Relaxed structures: TiSn3S4Te4

One point defect at a time was put into TiSn3S4Te4: Te vacancy (next to 2 Sn, 1 Te and 1 Ti); Te interstitial. The perfect cell has 36 atoms. Its lattice was held, and the atoms relaxed.

TiSn3S4Te4 (C2/m), relaxed in PBEsol:
{"group": "C2/m", "cell": {"a": 12.57, "b": 8.593, "c": 7.159, "beta": 123.63}, "sites": [["S", "8j", 0.001, 0.2977, 0.269], ["Sn", "2b", 0, 0.5, 0], ["Sn", "4f", 0.25, 0.25, 0.5], ["Te", "4i", 0.215, 0, 0.7499], ["Te", "4i", 0.2292, 0, 0.1943], ["Ti", "2d", 0, 0.5, 0.5]]}

TiSn3S4Te4 (C2/m), relaxed in r2SCAN+D3(BJ):
{"group": "C2/m", "cell": {"a": 12.669, "b": 8.479, "c": 7.292, "beta": 123.97}, "sites": [["S", "8j", 0.0031, 0.2962, 0.2682], ["Sn", "2b", 0, 0.5, 0], ["Sn", "4f", 0.25, 0.25, 0.5], ["Te", "4i", 0.2186, 0, 0.7476], ["Te", "4i", 0.2293, 0, 0.1998], ["Ti", "2d", 0, 0.5, 0.5]]}

A neutral Te vacancy (next to 2 Sn, 1 Te and 1 Ti) in TiSn3S4Te4 (C2/m), 36-atom cell, relaxed in r2SCAN:
35
Lattice="0 8.564 0 8.805 0 6.0882 2.027 -4.282 -11.932" pbc="T T T"
Te 4.144 0 -9.834
Te 2.152 4.282 -7.939
Te 2.35 0 -7.629
S 5.537 -2.611 -7.511
S 5.537 2.611 -7.511
Sn 1.041 2.306 -6.075
Sn 1.041 6.258 -6.075
Sn 7.525 -2.144 -5.863
Sn 7.525 2.144 -5.863
Sn 4.307 4.282 -5.935
Sn 10.767 0 -5.841
Te 6.117 0 -4.355
S 3.081 2.563 -4.442
S 3.081 6.001 -4.442
S 9.587 -1.736 -4.303
S 9.587 1.736 -4.303
Te 6.613 4.282 -4.089
Ti 8.546 0 -2.941
Ti 2.133 4.282 -2.902
Te 4.228 0 -1.689
S 1.076 2.567 -1.59
S 1.076 5.997 -1.59
S 7.728 -1.732 -1.484
S 7.728 1.732 -1.484
Te 4.5 4.282 -1.332
Sn 6.589 0 0.135
Sn 3.158 2.129 0.052
Sn 3.158 6.434 0.052
Te 8.492 4.282 1.577
Te 9.087 0 1.704
S 5.388 1.698 1.703
S 5.388 6.866 1.703
Ti 4.878 0 3.244
Te 6.416 4.282 4.294
Te 7.107 0 4.655

A neutral Te vacancy (next to 2 Sn, 1 Te and 1 Ti) in TiSn3S4Te4 (C2/m), 36-atom cell, relaxed in PBEsol:
35
Lattice="0 8.5927 0 8.6028 0 5.9642 1.9812 -4.2964 -11.6901" pbc="T T T"
Te 4.182 0 -9.676
Te 2.038 4.296 -7.82
S 5.371 -2.624 -7.399
Te 2.357 0 -7.412
S 5.371 2.624 -7.399
Sn 4.189 4.296 -5.806
Sn 7.378 -2.216 -5.741
Sn 10.526 0 -5.728
Sn 7.378 2.216 -5.741
Te 5.959 0 -4.259
S 3.01 2.577 -4.299
S 3.01 6.016 -4.299
S 9.423 -1.74 -4.158
S 9.423 1.74 -4.158
Te 6.481 4.296 -3.908
Ti 8.439 0 -2.835
Ti 2.082 4.296 -2.825
Te 4.171 0 -1.86
S 1.003 2.554 -1.615
S 1.003 6.039 -1.615
S 7.513 -1.747 -1.495
S 7.513 1.747 -1.495
Te 4.423 4.296 -1.268
Sn 3.073 2.09 0.023
Sn 9.582 2.317 0.016
Sn 9.582 6.276 0.016
Sn 3.073 6.503 0.023
Sn 6.438 0 0.125
Te 8.213 4.296 1.625
Te 8.934 0 1.73
S 5.257 1.708 1.686
S 5.257 6.885 1.686
Ti 4.749 0 3.193
Te 6.172 4.296 4.159
Te 7.025 0 4.529

A neutral Te interstitial in TiSn3S4Te4 (C2/m), 36-atom cell, relaxed in r2SCAN:
37
Lattice="0 8.564 0 8.805 0 6.0882 2.027 -4.282 -11.932" pbc="T T T"
Te 3.932 4.282 -10.282
Te 4.489 0 -10.105
Ti 6.348 4.282 -8.732
Te 1.969 4.282 -7.793
Te 2.4 0 -7.545
S 5.471 -2.52 -7.447
S 5.471 2.52 -7.447
Sn 1.067 -2.081 -6.014
Sn 1.067 2.081 -6.014
Sn 4.254 4.282 -5.916
Sn 7.571 -2.201 -5.798
Sn 7.571 2.201 -5.798
Te 6.258 0 -4.355
S 3.108 2.554 -4.409
S 3.108 6.01 -4.409
S 9.669 -1.758 -4.253
S 9.669 1.758 -4.253
Te 6.522 4.282 -3.993
Ti 2.142 4.282 -2.955
Ti 8.783 0 -2.935
Te 4.307 0 -1.921
S 1.145 2.515 -1.66
S 1.145 6.049 -1.66
S 7.767 -1.759 -1.485
S 7.767 1.759 -1.485
Te 4.601 4.282 -1.525
Sn 6.646 0 -0.078
Sn 3.125 1.997 -0.126
Sn 3.125 6.567 -0.126
Sn 0.105 4.282 0.04
S 5.314 1.641 1.557
Te 5.427 4.282 1.617
Te 8.609 4.282 1.611
S 5.314 6.923 1.557
Te 8.854 0 1.889
Te 6.611 4.282 4.381
Te 6.828 0 4.516

A neutral Te interstitial in TiSn3S4Te4 (C2/m), 36-atom cell, relaxed in PBEsol:
37
Lattice="0 8.5927 0 8.6028 0 5.9642 1.9812 -4.2964 -11.6901" pbc="T T T"
Te 3.774 4.296 -10.01
Te 4.376 0 -9.787
Ti 6.24 4.296 -8.574
Te 1.868 4.296 -7.7
Te 2.395 0 -7.384
S 5.335 -2.513 -7.343
S 5.335 2.513 -7.343
Sn 1.043 -2.085 -5.876
Sn 1.043 2.085 -5.876
Sn 4.177 4.296 -5.799
Sn 7.388 -2.241 -5.689
Sn 7.388 2.241 -5.689
Te 6.091 0 -4.264
S 3.075 2.572 -4.256
S 3.075 6.021 -4.256
S 9.491 -1.758 -4.166
S 9.491 1.758 -4.166
Te 6.458 4.296 -3.835
Ti 8.593 0 -2.867
Ti 2.12 4.296 -2.873
Te 4.131 0 -1.984
S 1.065 2.522 -1.668
S 1.065 6.07 -1.668
S 7.575 -1.773 -1.52
S 7.575 1.773 -1.52
Te 4.553 4.296 -1.445
Sn 6.466 0 -0.122
Sn 3.029 1.996 -0.107
Sn 3.029 6.596 -0.107
Sn 0.108 4.296 0.029
S 5.21 1.606 1.532
S 5.21 6.987 1.532
Te 5.298 4.296 1.555
Te 8.393 4.296 1.605
Te 8.669 0 1.914
Te 6.371 4.296 4.256
Te 6.755 0 4.407

A neutral Te interstitial in TiSn3S4Te4 (C2/m), 36-atom cell, relaxed in r2SCAN+D3(BJ):
37
Lattice="0 8.4794 0 8.6424 0 5.9797 2.0843 -4.2397 -11.8563" pbc="T T T"
Te 3.912 4.24 -10.236
Te 4.496 0 -10.019
Ti 6.332 4.24 -8.713
Te 1.967 4.24 -7.761
Te 2.463 0 -7.488
S 5.434 -2.477 -7.444
S 5.434 2.477 -7.444
Sn 1.109 -2.053 -5.977
Sn 1.109 2.053 -5.977
Sn 4.251 4.24 -5.893
Sn 7.507 -2.191 -5.804
Sn 7.507 2.191 -5.804
Te 6.179 0 -4.398
S 3.126 2.516 -4.369
S 3.126 5.963 -4.369
S 9.601 -1.753 -4.287
S 9.601 1.753 -4.287
Te 6.514 4.24 -3.985
Ti 8.68 0 -2.979
Ti 2.134 4.24 -2.942
Te 4.203 0 -1.956
S 1.102 2.477 -1.67
S 1.102 6.002 -1.67
S 7.659 -1.76 -1.556
S 7.659 1.76 -1.556
Te 4.581 4.24 -1.5
Sn 6.544 0 -0.152
Sn 3.065 1.967 -0.138
Sn 3.065 6.513 -0.138
Sn 0.1 4.24 0.03
S 5.256 1.616 1.516
Te 8.474 4.24 1.498
S 5.256 6.863 1.516
Te 5.357 4.24 1.551
Te 8.741 0 1.82
Te 6.426 4.24 4.296
Te 6.746 0 4.458
